Relaxed structures: Zn2AsI

In Zn2AsI at 0.5 GPa, every As atom was replaced by P or Sb. Each began in the structure of Zn2AsI, and the atoms and the lattice relaxed at 0.5 GPa within its symmetry.

Zn2PI (P-6m2), at 0.5 GPa, relaxed in PBEsol (VASP):
{"group": "P-6m2", "cell": {"a": 3.768, "c": 6.594}, "sites": [["I", "1e", "2/3", "1/3", 0], ["P", "1b", 0, 0, 0.5], ["Zn", "2h", "1/3", "2/3", 0.3122]]}

Zn2SbI (P-6m2), at 0.5 GPa, relaxed in PBEsol (VASP):
{"group": "P-6m2", "cell": {"a": 4.043, "c": 6.83}, "sites": [["I", "1e", "2/3", "1/3", 0], ["Sb", "1b", 0, 0, 0.5], ["Zn", "2h", "1/3", "2/3", 0.2923]]}
